Tetragonal K2MgCrF6 from first principles

This crystal was derived from KCrF3 (C2/m) by replacing 50% of the Cr by Mg in an ordered pattern.

Method
The geometry is from PBE (GPAW, 600 eV cutoff) under symmetry constraints. Single-point runs followed with the hybrid HSE06 (VASP) and vdW-DF-cx+U (VASP; U = 3.5 eV on Cr d).

Computing times, on virtual CPUs of a shared server
Method | k-points | One run
PBE (GPAW) | 6×6×6 | 2.7 min on 4 CPUs
vdW-DF-cx+U (VASP) | 6×6×6 | not given
r2SCAN (VASP) | 6×6×6 | not given
HSE06 (VASP) | 3×3×3 | not given
One run is the wall time to compute the 10-atom cell from scratch, at fixed geometry with those k-points, plus any analysis of its bands, orbitals and charges, which differs between methods.

In PBE, the conduction edge lies off the points of symmetry and was only roughly located, which at times puts the electron mass 10% or more off. Bulk K2MgCrF6 was computed with parallel spins. At its relaxed geometry under PBE, one antiparallel start ends within 15 meV per magnetic atom, so the true order is left open.

Structure
The crystal is tetragonal (I4/mmm). Its primitive cell in POSCAR format:
K2MgCrF6
1.0
0.2477 -5.6749 -0.0001
-5.6749 -0.2477 -0.0001
2.7137 2.9613 -4.4748
F K Mg Cr
6 2 1 1
Direct
0.7472 0.2528 0.5
0.2212 0.2212 0.9423
0.7788 0.7788 0.0577
0.7472 0.7472 0.5
0.2528 0.7472 0.5
0.2528 0.2528 0.5
0.25 0.75 0
0.75 0.25 0
0 0 0.5
0.5 0.5 0.5

Stability
At 0 K, the machine-learned potential PET-OMat-S finds no imaginary vibration in a supercell of 80 atoms.

Properties
Band gap (eV): PBE gives 1.23, HSE06 gives 4.42, vdW-DF-cx+U gives 3.18
Formation energy (eV/atom): PBE gives −2.864
Spin moment per atom (μB): PBE gives 0.40, HSE06 gives 0.40, vdW-DF-cx+U gives 0.40
Volume per atom (Å³): PBE gives 14.44
Harmonic-mean electron mass (m_e): PBE gives 2.861, vdW-DF-cx+U gives 3.284

In PBE the valence edge is mainly Cr d; the conduction edge is mainly Cr d.